Tetragonal PdCoPt2 from first principles

PdCoPt2 was modelled from MnCoNi2 (P4/mmm) by replacing Mn by Mo, then replacing Ni by Pt, then replacing Mo by Pd.

Structure relaxed by PBEsol in the program VASP. Also run on that structure: v2-sregTM (VASP). Relaxed separately: the machine-learned potential PET-OMat-S.

Computing times, on virtual CPUs of a shared AMD EPYC server
Method | k-points | One run
PBEsol (VASP) | 10×10×10 | not given
v2-sregTM (VASP) | 10×10×10 | not given
r2SCAN (VASP) | 10×10×10 | not given
PET-OMat-S | n/a | under 1 s on 1 CPU
PBEsol+DMFT (w2dynamics) | 16×16×16 | 19 min on 8 CPUs
One run is the wall time to compute the 4-atom cell from scratch, at fixed geometry with those k-points, plus any analysis of its bands, orbitals and charges, which differs between methods. DMFT's k-points and times are for primitive cells, which can have fewer atoms, and one run covers its bands and all the iterations of its loop.

The anisotropy is the energy with the spins across an axis, as a mean over such directions, less that with them along it. Here that axis is the crystal's main axis of symmetry. It is the spin-orbit part alone, with no dipolar or shape energy, for a perfectly ordered crystal at 0 K, from the magnetic force theorem on a finer k-mesh than the one listed (in the first method, 17×17×17). In tests on 17 metals, PBEsol gave the measured sign for 16, but came within a factor of two for only 10. v2-sregTM is a simplified and regularised form of Tao and Mo's meta-GGA. Bulk PdCoPt2 was computed with parallel spins. At its relaxed geometry under PBEsol, the lower of two antiparallel starts ends within 15 meV per magnetic atom, so the true order is left open.

data_PdCoPt2
_symmetry_space_group_name_H-M 'P4/mmm'
_symmetry_Int_Tables_number 123
_cell_length_a 3.825
_cell_length_b 3.825
_cell_length_c 3.802
_cell_angle_alpha 90
_cell_angle_beta 90
_cell_angle_gamma 90
loop_
_atom_site_label
_atom_site_fract_x
_atom_site_fract_y
_atom_site_fract_z
Pd1 0 0 0
Co1 0.5 0.5 0
Pt1 0 0.5 0.5

At 0 K, PET-OMat-S finds no imaginary vibration in a supercell of 32 atoms.

Property | Method and value
Spin moment per atom (μB) | PBEsol gives 0.73, v2-sregTM gives 0.72
Volume per atom (Å³) | PBEsol gives 13.91, PET-OMat-S gives 14.53
Magnetocrystalline anisotropy (positive for an easy axis), in meV/atom | PBEsol gives 0.673
Magnetocrystalline anisotropy per volume (positive for an easy axis), in MJ/m³ | PBEsol gives 7.75

It has no band gap in PBEsol, and the states at the Fermi level are mainly Co d and Pt d. Dynamical mean-field theory (PBEsol+DMFT in w2dynamics; U = 7.3 eV and J = 0.88 eV on Co d; U = 5.1 eV and J = 0.7 eV on Pd d) describes the paramagnet at 600 K. Such results depend on U and J. The paramagnet is a bad metal, in which d electrons of Co scatter too strongly to form quasiparticles, so it has no mass enhancement. It has unscreened d moments of up to 1.7 μB.